Crystal record: MoReP2Cl2 (P-6m2)

The starting structure is that of MoS2 (P6_3/mmc), with half of the Mo replaced by Re and S replaced by equal parts of P and Cl in one ordered arrangement.

Method
PBE+D3(BJ): plane-wave DFT (our DFT code), gave the structure
LAK: meta-GGA DFT (VASP), at the PBE+D3(BJ) geometry
LDA: plane-wave DFT (VASP), relaxed for itself

Computing times, on virtual CPUs of a shared Intel Xeon (Granite Rapids) server
Method | k-points | One run
PBE+D3(BJ) (our DFT code) | 14×14×3 | 32 s on 1 CPU
LDA (VASP) | 14×14×3 | not given
LAK (VASP) | 14×14×3 | not given
One run is the wall time to compute the 6-atom cell from scratch, at fixed geometry with those k-points, plus any analysis of its bands, orbitals and charges, which differs between methods.

A machine-learned potential finds that this structure, once disturbed, distorts and gains at least 280 meV per atom. The density of states is a broadened average over interpolated bands, and can be 20% or more from the value at the Fermi level itself. The formation energy's elemental references include orthorhombic P.

Structure
Hexagonal, P-6m2 (No. 187), with a = 2.982 Å, c = 12.832 Å
P 2h (1/3, 2/3, 0.1374)
Cl 2i (2/3, 1/3, 0.3547)
Mo 1e (2/3, 1/3, 0)
Re 1d (1/3, 2/3, 1/2)

Stability
At 0 K, PBE+D3(BJ) finds it unstable, with imaginary vibration at the zone centre (down to 78i cm⁻¹). In PBE+D3(BJ) it is unstable against its elements.

Properties
Formation energy (eV/atom): PBE+D3(BJ) gives 0.170
Volume per atom (Å³): PBE+D3(BJ) gives 16.47, LDA gives 16.06
Density of states at E_F (states/eV per atom): PBE+D3(BJ) gives 0.86, LAK gives 0.68, LDA gives 0.85
Highest phonon at Γ (cm⁻¹): PBE+D3(BJ) gives 338

It has no band gap in PBE+D3(BJ), and the states at the Fermi level are mainly Re d and Mo d. Local-orbital LDA in the program SIESTA disagrees on the formation energy, giving −0.002 eV/atom.